Monoclinic K3ScBr6 from first principles

This crystal was derived from Rb3LaCl6 (P-1) by replacing Cl by Br, then replacing Rb by K, then replacing La by Sc.

Method
r2SCAN: meta-GGA DFT (our DFT code), gave the structure
HSE06: hybrid DFT (our DFT code), at the r2SCAN geometry
PBEsol: plane-wave DFT (our DFT code), relaxed for itself

Computing times, on virtual CPUs of a shared Intel Xeon server
Method | k-points | One run
r2SCAN (our DFT code) | 4×4×4 | 2.2 min on 1 CPU
PBEsol (our DFT code) | 4×4×4 | 81 s on 1 CPU
r2SCAN+D3(BJ)-ATM (our DFT code) | 4×4×4 | 76 s on 1 CPU
HSE06 (our DFT code) | 2×2×2 | 78 s on 1 CPU
RS-DDH (VASP) | 2×2×2 | not given
HSE06+BSE (VASP) | 3×3×3 | not given
One run is the wall time to compute the 10-atom cell from scratch, at fixed geometry with those k-points, plus any analysis of its bands, orbitals and charges, which differs between methods. One run of RS-DDH (VASP) leaves out the run for its permittivity. The time of a method with +BSE in its name includes its semilocal bands and screening, but not the run whose gap it borrows.

A machine-learned potential finds that this structure, once disturbed, distorts and gains at least 12 meV per atom. The formation energy's elemental references include the Br2 molecule.

Structure
The crystal is monoclinic (C2/m). Its primitive cell in extended XYZ format, in Å:
10
Lattice="7.7435 -0.0244 -0.0478 3.762 6.7684 0.0101 3.7884 2.1632 6.7188" pbc="T T T"
Br 5.338 5.271 2.323
Br 9.956 3.637 4.358
Br 6.401 3.704 5.581
Br 8.893 5.203 1.1
Br 8.07 6.854 4.385
Br 7.224 2.053 2.296
K 0 0 0
K 3.852 2.242 1.864
K 11.442 6.665 4.817
Sc 7.647 4.454 3.341

Sc has 6 Br at 2.65 to 2.67 Å.

Properties
Property | r2SCAN | HSE06 | PBEsol
Band gap (eV) | 3.74 | 4.75 | 3.34
Formation energy (eV/atom) | −2.095 | n/a | −1.876
Volume per atom (Å³) | 35.34 | n/a | 34.38
Long-wavelength refractive index | 1.68 | n/a | 1.75
Highest TO phonon at Γ (cm⁻¹) | 241 | n/a | 241

In r2SCAN the gap is direct; the valence edge is mainly Br p; the conduction edge is mainly Sc d. The hybrid RS-DDH in the program VASP disagrees on the band gap, giving 6.31 eV. Excitons were added by the Bethe-Salpeter equation (HSE06+BSE, in VASP), on PBEsol bands moved rigidly to the gap of HSE06. In tests, such excitons' binding energies lay up to 35% above those of published calculations. The ions are held still. In a polar crystal their screening weakens the real binding, at times severalfold if it is well under 1 eV. The equation's k-mesh and limited bands can put its refractive index 5% off, or 10% near the absorption edge. HSE06's gap is often 1 to 3 eV too narrow in a wide-gap crystal, and about 1 eV in a thin film, which puts the excitons too low by as much, and an index up to 15% too high. In HSE06+BSE, the lowest direct exciton's binding energy is 1.74 eV, the lowest bright exciton's energy is 3.33 eV and the mean refractive index at 589 nm is 1.95. The binding energy counts from the smallest direct gap, and that exciton is dark or weak.

Stability
At 0 K, r2SCAN finds a vibration that is very soft or unstable.